Relaxed structures: NaCaHSiO4

One point defect at a time was put into NaCaHSiO4: O vacancy (site 1 of 4); Na vacancy; Na interstitial. The perfect cell has 32 atoms. Its lattice was held, and the atoms relaxed.

A neutral O vacancy (site 1 of 4) in NaCaHSiO4 (P21), 32-atom cell, relaxed in PBEsol (VASP):
31
Lattice="2.9576 0 4.8807 0 7.029 0 -7.8299 0 4.8989" pbc="T T T"
O 0.536 1.823 1.444
O -1.765 4.019 1.426
O -1.78 6.678 1.459
Si -2.695 5.314 1.844
H -1.25 0.019 2.364
H -1.109 3.546 2.54
Si 0.305 1.797 3.062
O -0.604 3.168 3.438
Na -5.228 5.35 3.371
O -0.622 0.494 3.461
O -2.927 5.336 3.462
Na 0.152 5.362 3.747
O -3.677 1.843 3.9
O 1.674 1.831 3.938
Ca -2.431 0.093 4.885
Ca -2.454 3.585 4.908
O -1.128 5.349 5.875
Na -5.026 1.834 6.079
O -1.927 1.84 6.344
Na 0.359 1.851 6.274
O -4.259 4.018 6.389
O -4.253 6.677 6.376
Si -5.324 5.351 6.696
H -3.741 0.002 7.254
H -3.748 3.661 7.275
Si -2.15 1.838 7.976
O -3.031 0.499 8.396
O -3.041 3.171 8.399
O -5.388 5.356 8.378
Ca -4.863 0.132 9.719
Ca -4.888 3.542 9.736

A neutral Na vacancy in NaCaHSiO4 (P21), 32-atom cell, spin-polarized, relaxed in PBEsol (VASP):
31
Lattice="2.9576 0 4.8807 0 7.029 0 -7.8299 0 4.8989" pbc="T T T"
O 0.518 1.843 1.411
O -1.831 6.67 1.438
O -1.856 4.008 1.452
Si -2.723 5.348 1.837
H -1.075 0.068 2.587
H -1.074 3.611 2.61
Si 0.316 1.845 3.027
O -0.634 0.534 3.436
O -0.604 3.171 3.452
O -2.973 5.358 3.472
Na -5.273 5.368 3.551
O -3.738 1.831 3.949
O 1.668 1.833 3.914
Ca 2.889 0.056 4.843
Ca -2.389 0.067 4.893
Ca -2.4 3.607 4.906
Ca 2.844 3.617 4.88
O -6.525 5.348 5.753
O -1.265 5.358 6.043
Na -5.042 1.853 6.087
O -1.872 1.824 6.322
Na 0.417 1.824 6.265
O -4.25 4.015 6.259
O -4.27 6.696 6.307
Si -5.177 5.315 6.661
H -3.757 0.028 7.206
H -3.579 3.504 7.434
Si -2.14 1.788 7.936
O -3.093 0.504 8.319
O -3.068 3.158 8.3
O -5.35 5.321 8.279

A neutral Na interstitial in NaCaHSiO4 (P21), 32-atom cell, relaxed in PBEsol (VASP):
33
Lattice="2.9576 0 4.8807 0 7.029 0 -7.8299 0 4.8989" pbc="T T T"
O 0.477 1.824 1.407
O -1.915 3.832 1.477
O -1.688 6.406 1.46
Si -2.792 5.183 1.884
Na -0.005 4.974 2.424
H -1.295 7.016 2.407
H -1.304 3.375 2.571
Si 0.221 1.78 3.021
O -0.878 0.569 3.356
O -0.647 3.14 3.455
Na -5.284 5.179 3.514
O -3.016 5.268 3.489
O -3.755 1.839 3.928
O 1.501 1.574 4.008
Na 0.469 6.284 4.371
Ca 2.731 3.457 4.702
Ca -7.633 0.054 4.836
Ca -2.583 0.05 4.878
Ca -2.408 3.563 4.932
O -6.475 5.229 5.632
O -1.164 5.372 5.85
Na -5.071 1.953 6.057
Na 0.347 1.679 6.315
O -1.921 1.772 6.303
O -4.37 6.741 6.338
O -4.144 4.068 6.353
Si -5.185 5.306 6.641
H -3.763 7.028 7.215
H -3.626 3.462 7.419
Si -2.153 1.715 7.919
O -5.601 5.318 8.24
O -2.986 0.342 8.287
O -3.189 2.984 8.326
